Relaxed structures: Se

A uniaxial stress strained pure Se along [0001]. Positive strain is tensile. The atoms and the rest of the lattice relaxed, so that the only stress is the imposed one.

Se (P3121), +0.5% uniaxial strain along [0001], relaxed in PBE+D3(BJ):
{"group": "P3_121", "cell": {"a": 4.054, "c": 5.156}, "sites": [["Se", "3a", 0, 0.2474, "2/3"]]}

Se (P3121), +1% uniaxial strain along [0001], relaxed in PBE+D3(BJ):
{"group": "P3_121", "cell": {"a": 4.042, "c": 5.182}, "sites": [["Se", "3a", 0, 0.2474, "2/3"]]}

Se (P3121), +1.5% uniaxial strain along [0001], relaxed in PBE+D3(BJ):
{"group": "P3_121", "cell": {"a": 4.031, "c": 5.208}, "sites": [["Se", "3a", 0, 0.2473, "2/3"]]}

Se (P3121), +1.5% uniaxial strain along [0001], other dimensions held, relaxed in PBE+D3(BJ):
{"group": "P3_121", "cell": {"a": 4.066, "c": 5.208}, "sites": [["Se", "3a", 0, 0.2446, "2/3"]]}
